Relaxed structures: MnTe

In MnTe, one Te atom in 16 was replaced by As, Sb or I. All runs used one cell of 32 atoms, in which the atoms and the lattice relaxed.

MnTe (P63/mmc), spin-polarized, relaxed in LDA (Quantum ESPRESSO):
{"group": "P6_3/mmc", "cell": {"a": 4.039, "c": 5.191}, "sites": [["Mn", "2a", 0, 0, 0], ["Te", "2c", "1/3", "2/3", 0.25]]}

As substituting for Te in MnTe (P63/mmc), 1 in 16, spin-polarized, relaxed in LDA (Quantum ESPRESSO):
{"group": "P-6m2", "cell": {"a": 8.014, "c": 10.532}, "sites": [["As", "1a", 0, 0, 0], ["Mn", "2h", "1/3", "2/3", 0.1261], ["Mn", "2h", "1/3", "2/3", 0.3776], ["Mn", "6n", 0.3059, 0.1529, 0.1219], ["Mn", "6n", 0.3425, 0.1713, 0.3733], ["Te", "1b", 0, 0, 0.5], ["Te", "2i", "2/3", "1/3", 0.2365], ["Te", "3j", 0.0053, 0.5026, 0], ["Te", "3k", 0.5004, 0.0008, 0.5], ["Te", "6n", 0.1683, 0.3366, 0.2537]]}

Sb substituting for Te in MnTe (P63/mmc), 1 in 16, spin-polarized, relaxed in LDA (Quantum ESPRESSO):
{"group": "P-6m2", "cell": {"a": 8.012, "c": 10.28}, "sites": [["Mn", "2h", "1/3", "2/3", 0.1254], ["Mn", "2h", "1/3", "2/3", 0.3742], ["Mn", "6n", 0.3331, 0.1666, 0.3756], ["Mn", "6n", 0.3337, 0.1669, 0.1248], ["Sb", "1a", 0, 0, 0], ["Te", "1b", 0, 0, 0.5], ["Te", "2i", "2/3", "1/3", 0.2522], ["Te", "3j", 0.5, 0, 0], ["Te", "3k", 0.0005, 0.5002, 0.5], ["Te", "6n", 0.1659, 0.3318, 0.2491]]}

I substituting for Te in MnTe (P63/mmc), 1 in 16, spin-polarized, relaxed in LDA (Quantum ESPRESSO):
{"group": "P-6m2", "cell": {"a": 8.094, "c": 10.47}, "sites": [["I", "1a", 0, 0, 0], ["Mn", "2h", "1/3", "2/3", 0.1297], ["Mn", "2h", "1/3", "2/3", 0.3785], ["Mn", "6n", 0.3306, 0.1653, 0.382], ["Mn", "6n", 0.3487, 0.1744, 0.1318], ["Te", "1b", 0, 0, 0.5], ["Te", "2i", "2/3", "1/3", 0.2694], ["Te", "3j", 0.0014, 0.5007, 0], ["Te", "3k", 0.0041, 0.5021, 0.5], ["Te", "6n", 0.1669, 0.3338, 0.2588]]}
